Relaxed structures: TiAl

In TiAl, every Ti atom was replaced by Ni or Cu. Each began in the structure of TiAl, and the atoms and the lattice relaxed within its symmetry.

NiAl (P-6m2), held on the lattice of TiAl, spin-polarized, relaxed in PBEsol (our DFT code):
{"group": "P-6m2", "cell": {"a": 2.849, "c": 4.615}, "sites": [["Al", "1a", 0, 0, 0], ["Ni", "1d", "1/3", "2/3", 0.5]]}

NiAl (P-6m2), held on the lattice of TiAl, spin-polarized, relaxed in PBE (VASP):
{"group": "P-6m2", "cell": {"a": 2.88, "c": 4.645}, "sites": [["Al", "1a", 0, 0, 0], ["Ni", "1d", "1/3", "2/3", 0.5]]}

NiAl (P-6m2), held on the lattice of TiAl, spin-polarized, relaxed in r2SCAN (our DFT code):
{"group": "P-6m2", "cell": {"a": 2.871, "c": 4.626}, "sites": [["Al", "1a", 0, 0, 0], ["Ni", "1d", "1/3", "2/3", 0.5]]}
